Computed properties of La2NiAs (Pnma)

La2NiAs was modelled from La2NiSb (Pnma) by replacing Sb by As.

The DFT code relaxed the cell in r2SCAN, with the DFT code's soft PAW datasets, plane waves to 500 eV, Gaussian smearing of 0.1 eV. A copy was also relaxed with the hybrid HSE06, PBEsol and the machine-learned potential SevenNet-0.

Computing times, on virtual CPUs of a shared AMD EPYC server
Method | k-points | One run
r2SCAN | 4×7×3 | 94 s on 2 CPUs
PBEsol | 4×7×3 | 1.7 min on 1 CPU
r2SCAN (second run) | 4×7×3 | 82 s on 1 CPU
HSE06 | 4×7×3 | 88 s on 8 CPUs
HSE12 | 4×7×3 | 84 s on 8 CPUs
SevenNet-0 | n/a | under 1 s on 1 CPU
PBEsol+DMFT (w2dynamics) | 8×4×4 | not given
One run is the wall time to compute the 16-atom cell from scratch, at fixed geometry with those k-points, plus any analysis of its bands, orbitals and charges, which differs between methods. DMFT's k-points and times are for primitive cells, which can have fewer atoms, and one run covers its bands and all the iterations of its loop.

The properties listed below are for a state with no moment on Ni. HSE06 tends to make a metal's bands too wide and its moments too large, so a GGA is often nearer to measurement. The density of states is a broadened average over interpolated bands, and can be 20% or more from the value at the Fermi level itself.

The crystal is orthorhombic (Pnma). Its primitive cell in POSCAR format:
La2NiAs
1.0
0 0 -7.9028
0 4.3931 0
11.4364 0 0
Ni As La
4 4 8
Direct
0.9221 0.25 0.02
0.0779 0.75 0.98
0.5779 0.75 0.52
0.4221 0.25 0.48
0.6785 0.25 0.163
0.3215 0.75 0.837
0.8215 0.75 0.663
0.1785 0.25 0.337
0.537 0.25 0.7069
0.463 0.75 0.2931
0.963 0.75 0.2069
0.037 0.25 0.7931
0.7971 0.25 0.4559
0.2029 0.75 0.5441
0.7029 0.75 0.9559
0.2971 0.25 0.0441

Property | r2SCAN | HSE06 | PBEsol | SevenNet-0
Formation energy (eV/atom) | −1.012 | −1.018 | −0.911 | −0.910
Volume per atom (Å³) | 24.82 | 24.75 | 23.67 | 25.11
Bulk modulus (GPa) | 63 | n/a | 68 | 58
Density of states within 0.4 eV of E_F (states/eV per atom) | 0.71 | 0.58 | 0.78 | n/a
Shear modulus (GPa) | 30 | n/a | 31 | 17
Debye temperature from elasticity (K) | 238 | n/a | 240 | 182
Highest phonon at Γ (cm⁻¹) | n/a | n/a | 189 | 172

It has no band gap in r2SCAN. It has none in HSE06 or HSE12 either. Dynamical mean-field theory (PBEsol+DMFT in w2dynamics; U = 8.5 eV and J = 0.93 eV on Ni d; a static U of 2 eV on As p; no 4f states) describes the paramagnet at 600 K. Such results depend on U and J, and some true Mott insulators stay metals. The paramagnet is a Fermi liquid. It has a mass enhancement of 1.1 and no large unscreened d moment.

At 0 K, PBEsol finds no imaginary vibration at the zone centre.